Relaxed structures: GaAl2BN4

Hydrostatic pressure was applied to GaAl2BN4. The atoms and the lattice relaxed at each pressure.

GaAl2BN4 (P-6m2), at 1 GPa, relaxed in PBE+D3(BJ) (Quantum ESPRESSO):
{"group": "P-6m2", "cell": {"a": 3.044, "c": 11.616}, "sites": [["Al", "2i", "2/3", "1/3", 0.24], ["B", "1a", 0, 0, 0], ["Ga", "1b", 0, 0, 0.5], ["N", "1c", "1/3", "2/3", 0], ["N", "1d", "1/3", "2/3", 0.5], ["N", "2g", 0, 0, 0.2417]]}

GaAl2BN4 (P-6m2), at 2 GPa, relaxed in PBE+D3(BJ) (Quantum ESPRESSO):
{"group": "P-6m2", "cell": {"a": 3.042, "c": 11.337}, "sites": [["Al", "2i", "2/3", "1/3", 0.2388], ["B", "1a", 0, 0, 0], ["Ga", "1b", 0, 0, 0.5], ["N", "1c", "1/3", "2/3", 0], ["N", "1d", "1/3", "2/3", 0.5], ["N", "2g", 0, 0, 0.2409]]}

GaAl2BN4 (P-6m2), at 3 GPa, relaxed in PBE+D3(BJ) (Quantum ESPRESSO):
{"group": "P-6m2", "cell": {"a": 3.041, "c": 11.121}, "sites": [["Al", "2i", "2/3", "1/3", 0.238], ["B", "1a", 0, 0, 0], ["Ga", "1b", 0, 0, 0.5], ["N", "1c", "1/3", "2/3", 0], ["N", "1d", "1/3", "2/3", 0.5], ["N", "2g", 0, 0, 0.2405]]}

GaAl2BN4 (P-6m2), at 4 GPa, relaxed in PBE+D3(BJ) (Quantum ESPRESSO):
{"group": "P-6m2", "cell": {"a": 3.039, "c": 10.924}, "sites": [["Al", "2i", "2/3", "1/3", 0.2371], ["B", "1a", 0, 0, 0], ["Ga", "1b", 0, 0, 0.5], ["N", "1c", "1/3", "2/3", 0], ["N", "1d", "1/3", "2/3", 0.5], ["N", "2g", 0, 0, 0.24]]}
